Relaxed structures: Mo2SSeTe2

One point defect at a time was put into Mo2SSeTe2: Se vacancy (site 1 of 2); S-on-Se antisite (site 1 of 2); Te vacancy (site 4 of 4). The perfect cell has 36 atoms. Its lattice was held, and the atoms relaxed.

Mo2SSeTe2 (P3m1), relaxed in rev-vdW-DF2 (VASP):
{"group": "P3m1", "cell": {"a": 3.38, "c": 26.796}, "sites": [["Mo", "1a", 0, 0, 0.393], ["Mo", "1a", 0, 0, 0.8547], ["Mo", "1c", "2/3", "1/3", 0.1242], ["Mo", "1c", "2/3", "1/3", 0.6236], ["S", "1a", 0, 0, 0.5681], ["S", "1c", "2/3", "1/3", 0.7999], ["Se", "1a", 0, 0, 0.6858], ["Se", "1c", "2/3", "1/3", 0.4541], ["Te", "1a", 0, 0, 0.0542], ["Te", "1a", 0, 0, 0.1943], ["Te", "1c", "2/3", "1/3", 0.3226], ["Te", "1c", "2/3", "1/3", 0.9256]]}

A neutral Se vacancy (site 1 of 2) in Mo2SSeTe2 (P3m1), 36-atom cell, spin-polarized, relaxed in rev-vdW-DF2 (VASP):
{"group": "P31m", "cell": {"a": 5.855, "c": 26.796}, "sites": [["Mo", "1a", 0, 0, 0.1465], ["Mo", "1a", 0, 0, 0.606], ["Mo", "2b", "1/3", "2/3", 0.1464], ["Mo", "2b", "1/3", "2/3", 0.6059], ["Mo", "3c", 0, 0.6584, 0.377], ["Mo", "3c", 0, 0.6667, 0.8758], ["S", "1a", 0, 0, 0.428], ["S", "2b", "1/3", "2/3", 0.4332], ["S", "3c", 0, 0.6668, 0.2012], ["Se", "2b", "1/3", "2/3", 0.3144], ["Se", "3c", 0, 0.6672, 0.5449], ["Te", "1a", 0, 0, 0.8057], ["Te", "1a", 0, 0, 0.9458], ["Te", "2b", "1/3", "2/3", 0.8057], ["Te", "2b", "1/3", "2/3", 0.9458], ["Te", "3c", 0, 0.6665, 0.6764], ["Te", "3c", 0, 0.6668, 0.0755]]}

A neutral S-on-Se antisite (site 1 of 2) in Mo2SSeTe2 (P3m1), 36-atom cell, relaxed in rev-vdW-DF2 (VASP):
{"group": "P31m", "cell": {"a": 5.855, "c": 26.796}, "sites": [["Mo", "1a", 0, 0, 0.146], ["Mo", "1a", 0, 0, 0.6066], ["Mo", "2b", "1/3", "2/3", 0.146], ["Mo", "2b", "1/3", "2/3", 0.6066], ["Mo", "3c", 0, 0.6667, 0.876], ["Mo", "3c", 0, 0.672, 0.3753], ["S", "1a", 0, 0, 0.3189], ["S", "1a", 0, 0, 0.4323], ["S", "2b", "1/3", "2/3", 0.4304], ["S", "3c", 0, 0.667, 0.2008], ["Se", "2b", "1/3", "2/3", 0.3132], ["Se", "3c", 0, 0.6665, 0.5455], ["Te", "1a", 0, 0, 0.8059], ["Te", "1a", 0, 0, 0.946], ["Te", "2b", "1/3", "2/3", 0.8059], ["Te", "2b", "1/3", "2/3", 0.9459], ["Te", "3c", 0, 0.6666, 0.0751], ["Te", "3c", 0, 0.6667, 0.677]]}

A neutral Te vacancy (site 4 of 4) in Mo2SSeTe2 (P3m1), 36-atom cell, relaxed in rev-vdW-DF2 (VASP):
{"group": "P31m", "cell": {"a": 5.855, "c": 26.796}, "sites": [["Mo", "1a", 0, 0, 0.1452], ["Mo", "1a", 0, 0, 0.6065], ["Mo", "2b", "1/3", "2/3", 0.1446], ["Mo", "2b", "1/3", "2/3", 0.6064], ["Mo", "3c", 0, 0.6667, 0.3761], ["Mo", "3c", 0, 0.6792, 0.877], ["S", "1a", 0, 0, 0.4315], ["S", "2b", "1/3", "2/3", 0.4315], ["S", "3c", 0, 0.666, 0.1995], ["Se", "1a", 0, 0, 0.3139], ["Se", "2b", "1/3", "2/3", 0.3139], ["Se", "3c", 0, 0.6668, 0.5454], ["Te", "1a", 0, 0, 0.8055], ["Te", "2b", "1/3", "2/3", 0.8087], ["Te", "2b", "1/3", "2/3", 0.9468], ["Te", "3c", 0, 0.6664, 0.6769], ["Te", "3c", 0, 0.6681, 0.0738]]}
